Crystal record: Y2ScAu (Imm2)

The starting structure is a calculated one from the Alexandria database (agm003171528).

Structure relaxed by r2SCAN in the program VASP. Also run on that structure: LDA (VASP). Relaxed separately: PBEsol (Quantum ESPRESSO) and the machine-learned potential PET-OMAD-S.

Computing times, on virtual CPUs of a shared Intel Xeon server
Method | k-points | One run
r2SCAN (VASP) | 11×11×11 | not given
r2SCAN (GPAW) | 11×11×11 | 9.1 min on 8 CPUs
PBEsol (Quantum ESPRESSO) | 11×11×11 | not given
LDA (VASP) | 11×11×11 | not given
MS-B86bl (VASP) | 11×11×11 | not given
PET-OMAD-S | n/a | under 1 s on 1 CPU
One run is the wall time to compute the 4-atom cell from scratch, at fixed geometry with those k-points, plus any analysis of its bands, orbitals and charges, which differs between methods.

The Fermi velocity is from interpolated bands, which at times puts it 10 to 20% too low. The density of states is a broadened average over interpolated bands, and can be 20% or more from the value at the Fermi level itself.

data_Y2ScAu
_symmetry_space_group_name_H-M 'Imm2'
_symmetry_Int_Tables_number 44
_cell_length_a 3.62
_cell_length_b 5.176
_cell_length_c 11.108
_cell_angle_alpha 90
_cell_angle_beta 90
_cell_angle_gamma 90
loop_
_atom_site_label
_atom_site_fract_x
_atom_site_fract_y
_atom_site_fract_z
Sc1 0 0 0.5825
Y1 0 0 0.9959
Y2 0.5 0 0.2866
Au1 0 0.5 0.2746

Formation energy (eV/atom): r2SCAN gives −0.478, PBEsol gives −0.423, PET-OMAD-S gives −0.423
Volume per atom (Å³): r2SCAN gives 26.01, PBEsol gives 24.79, PET-OMAD-S gives 24.64
Bulk modulus (GPa): PET-OMAD-S gives 58
Density of states at E_F (states/eV per atom): r2SCAN gives 0.85, PBEsol gives 1.04, LDA gives 1.08
Mean Fermi velocity (10⁵ m/s): r2SCAN gives 3.1, PBEsol gives 2.6, LDA gives 2.5

It has no band gap in r2SCAN, and the states at the Fermi level are mainly Y d and Sc d.

At 0 K, PET-OMAD-S finds no imaginary vibration in a supercell of 64 atoms.